Relaxed structures: Cd2SnO4

One point defect at a time was put into Cd2SnO4: Cd vacancy; Sn-on-Cd antisite. The perfect cell has 28 atoms. Its lattice was held, and the atoms relaxed.

A neutral Cd vacancy in Cd2SnO4 (Pbam), 28-atom cell, spin-polarized, relaxed in PBE:
27
Lattice="0 0 6.4818 5.6447 0 3.2409 0 10.1109 0" pbc="T T T"
O 1.295 0.296 1.62
O 1.537 5.545 1.62
Cd 2.427 8.277 1.62
O 4.859 1.875 3.092
Sn 2.775 5.091 3.231
O 0.72 8.103 3.241
Sn 5.6 10.054 3.228
O 3.548 7.033 3.273
O 2.233 3.075 3.363
O 1.265 0.323 4.861
Cd 3.722 2.371 4.861
Cd 0.384 3.198 4.861
O 4.1 4.733 4.861
O 1.419 5.396 4.861
Cd 5.282 6.727 4.861
Cd 2.481 8.436 4.861
O 4.309 9.74 4.861
O 2.233 3.075 6.36
Sn 2.775 5.091 6.492
O 3.548 7.033 6.45
O 0.72 8.103 6.482
Sn 5.6 10.054 6.494
O 4.859 1.875 6.63
Cd 2.972 1.77 8.102
O 4.136 4.7 8.102
Cd 5.281 6.805 8.102
O 4.259 9.61 8.102

A neutral Sn-on-Cd antisite in Cd2SnO4 (Pbam), 28-atom cell, relaxed in PBE:
28
Lattice="0 0 6.4818 5.6447 0 3.2409 0 10.1109 0" pbc="T T T"
O 1.307 0.412 1.62
Sn 0.314 3.245 1.62
O 1.511 5.479 1.62
Cd 2.486 8.326 1.62
O 4.881 1.919 3.233
Sn 2.83 5.085 3.242
O 3.589 7.015 3.241
O 0.763 8.161 3.236
Sn 5.634 10.08 3.238
O 2.1 3.122 3.263
O 1.316 0.372 4.861
Cd 3.121 1.737 4.861
Cd 0.34 3.302 4.861
O 4.16 4.705 4.861
O 1.488 5.458 4.861
Cd 5.309 6.861 4.861
Cd 2.482 8.322 4.861
O 4.304 9.714 4.861
O 4.881 1.919 6.49
O 2.1 3.122 6.459
Sn 2.83 5.085 6.481
O 3.589 7.015 6.481
O 0.763 8.161 6.487
Sn 5.634 10.08 6.485
Cd 3.167 1.762 8.102
O 4.157 4.668 8.102
Cd 5.309 6.837 8.102
O 4.304 9.702 8.102
